Relaxed structures: Mo4S3Se5

In Mo4S3Se5, one S atom in 9 (site 1 of 3) was replaced by N or P. All runs used one cell of 36 atoms, in which the atoms and the lattice relaxed.

Mo4S3Se5 (P3m1), relaxed in PBE+D3(BJ) (VASP):
{"group": "P3m1", "cell": {"a": 3.229, "c": 24.996}, "sites": [["Mo", "1b", "1/3", "2/3", 0.3813], ["Mo", "1b", "1/3", "2/3", 0.8773], ["Mo", "1c", "2/3", "1/3", 0.1243], ["Mo", "1c", "2/3", "1/3", 0.6195], ["S", "1b", "1/3", "2/3", 0.5585], ["S", "1c", "2/3", "1/3", 0.4423], ["S", "1c", "2/3", "1/3", 0.9383], ["Se", "1b", "1/3", "2/3", 0.0565], ["Se", "1b", "1/3", "2/3", 0.1921], ["Se", "1b", "1/3", "2/3", 0.6877], ["Se", "1c", "2/3", "1/3", 0.3131], ["Se", "1c", "2/3", "1/3", 0.809]]}

N substituting for S (site 1 of 3) in Mo4S3Se5 (P3m1), 1 in 9, relaxed in PBE+D3(BJ) (VASP):
{"group": "P31m", "cell": {"a": 5.58, "c": 24.886}, "sites": [["Mo", "1a", 0, 0, 0.1248], ["Mo", "1a", 0, 0, 0.6186], ["Mo", "2b", "1/3", "2/3", 0.1245], ["Mo", "2b", "1/3", "2/3", 0.6186], ["Mo", "3c", 0, 0.3154, 0.3846], ["Mo", "3c", 0, 0.3333, 0.8777], ["N", "1a", 0, 0, 0.4231], ["S", "1a", 0, 0, 0.939], ["S", "2b", "1/3", "2/3", 0.4448], ["S", "2b", "1/3", "2/3", 0.939], ["S", "3c", 0, 0.3331, 0.5572], ["Se", "1a", 0, 0, 0.3103], ["Se", "1a", 0, 0, 0.809], ["Se", "2b", "1/3", "2/3", 0.3174], ["Se", "2b", "1/3", "2/3", 0.809], ["Se", "3c", 0, 0.3329, 0.0565], ["Se", "3c", 0, 0.3333, 0.6872], ["Se", "3c", 0, 0.3343, 0.1928]]}

P substituting for S (site 1 of 3) in Mo4S3Se5 (P3m1), 1 in 9, relaxed in PBE+D3(BJ) (VASP):
{"group": "P31m", "cell": {"a": 5.603, "c": 24.791}, "sites": [["Mo", "1a", 0, 0, 0.1251], ["Mo", "1a", 0, 0, 0.6177], ["Mo", "2b", "1/3", "2/3", 0.1251], ["Mo", "2b", "1/3", "2/3", 0.6171], ["Mo", "3c", 0, 0.3333, 0.8769], ["Mo", "3c", 0, 0.3344, 0.3835], ["P", "1a", 0, 0, 0.4446], ["S", "1a", 0, 0, 0.9383], ["S", "2b", "1/3", "2/3", 0.444], ["S", "2b", "1/3", "2/3", 0.9383], ["S", "3c", 0, 0.3309, 0.5559], ["Se", "1a", 0, 0, 0.3151], ["Se", "1a", 0, 0, 0.8082], ["Se", "2b", "1/3", "2/3", 0.3141], ["Se", "2b", "1/3", "2/3", 0.8082], ["Se", "3c", 0, 0.3332, 0.1933], ["Se", "3c", 0, 0.3334, 0.0569], ["Se", "3c", 0, 0.3342, 0.686]]}
